Relaxed structures: ScGe3

In ScGe3, every Sc atom was replaced by Ti or Hf. Each began in the structure of ScGe3, and the atoms and the lattice relaxed within its symmetry.

ScGe3 (Cmcm), relaxed in PBEsol (GPAW):
{"group": "Cmcm", "cell": {"a": 3.86, "b": 19.494, "c": 3.821}, "sites": [["Ge", "4c", 0, 0.1859, 0.25], ["Ge", "4c", 0, 0.3147, 0.25], ["Ge", "4c", 0, 0.4563, 0.75], ["Sc", "4c", 0, 0.0789, 0.75]]}

ScGe3 (Cmcm), relaxed in rVV10 (our DFT code):
{"group": "Cmcm", "cell": {"a": 3.954, "b": 19.97, "c": 3.921}, "sites": [["Ge", "4c", 0, 0.1863, 0.75], ["Ge", "4c", 0, 0.3145, 0.75], ["Ge", "4c", 0, 0.4567, 0.25], ["Sc", "4c", 0, 0.0794, 0.25]]}

TiGe3 (Cmcm), relaxed in PBEsol (GPAW):
{"group": "Cmcm", "cell": {"a": 3.722, "b": 18.77, "c": 3.765}, "sites": [["Ge", "4c", 0, 0.1831, 0.25], ["Ge", "4c", 0, 0.3163, 0.25], ["Ge", "4c", 0, 0.4534, 0.75], ["Ti", "4c", 0, 0.0805, 0.75]]}

TiGe3 (Cmcm), relaxed in rVV10 (our DFT code):
{"group": "Cmcm", "cell": {"a": 3.817, "b": 19.228, "c": 3.856}, "sites": [["Ge", "4c", 0, 0.1832, 0.75], ["Ge", "4c", 0, 0.3165, 0.75], ["Ge", "4c", 0, 0.4537, 0.25], ["Ti", "4c", 0, 0.0809, 0.25]]}

HfGe3 (Cmcm), relaxed in r2SCAN (our DFT code):
{"group": "Cmcm", "cell": {"a": 3.844, "b": 19.602, "c": 3.827}, "sites": [["Ge", "4c", 0, 0.1872, 0.75], ["Ge", "4c", 0, 0.3133, 0.75], ["Ge", "4c", 0, 0.4548, 0.25], ["Hf", "4c", 0, 0.0827, 0.25]]}

HfGe3 (Cmcm), relaxed in PBEsol (GPAW):
{"group": "Cmcm", "cell": {"a": 3.829, "b": 19.383, "c": 3.825}, "sites": [["Ge", "4c", 0, 0.1861, 0.25], ["Ge", "4c", 0, 0.3142, 0.25], ["Ge", "4c", 0, 0.4536, 0.75], ["Hf", "4c", 0, 0.0808, 0.75]]}

TiGe3 (Cmcm), held on the lattice of ScGe3, relaxed in r2SCAN (our DFT code):
{"group": "Cmcm", "cell": {"a": 3.877, "b": 19.919, "c": 3.829}, "sites": [["Ge", "4c", 0, 0.1857, 0.25], ["Ge", "4c", 0, 0.3145, 0.25], ["Ge", "4c", 0, 0.4552, 0.75], ["Ti", "4c", 0, 0.0869, 0.75]]}

TiGe3 (Cmcm), held on the lattice of ScGe3, relaxed in PBEsol (GPAW):
{"group": "Cmcm", "cell": {"a": 3.86, "b": 19.494, "c": 3.821}, "sites": [["Ge", "4c", 0, 0.1839, 0.25], ["Ge", "4c", 0, 0.316, 0.25], ["Ge", "4c", 0, 0.4536, 0.75], ["Ti", "4c", 0, 0.0833, 0.75]]}
